Relaxed structures: Ti

One point defect at a time was put into pure Ti: Ti vacancy; O interstitial. The perfect cell has 36 atoms. Its lattice was held, and the atoms relaxed.

A neutral O interstitial in Ti (P63/mmc), 36-atom cell, relaxed in PBE:
{"group": "P-3m1", "cell": {"a": 8.816, "c": 9.302}, "sites": [["O", "1a", 0, 0, 0], ["Ti", "6i", 0.1106, 0.5553, 0.3749], ["Ti", "6i", 0.1113, 0.2226, 0.8706], ["Ti", "6i", 0.1119, 0.5559, 0.8737], ["Ti", "6i", 0.112, 0.2241, 0.3744], ["Ti", "6i", 0.2229, 0.4457, 0.6251], ["Ti", "6i", 0.2231, 0.4462, 0.1275]]}
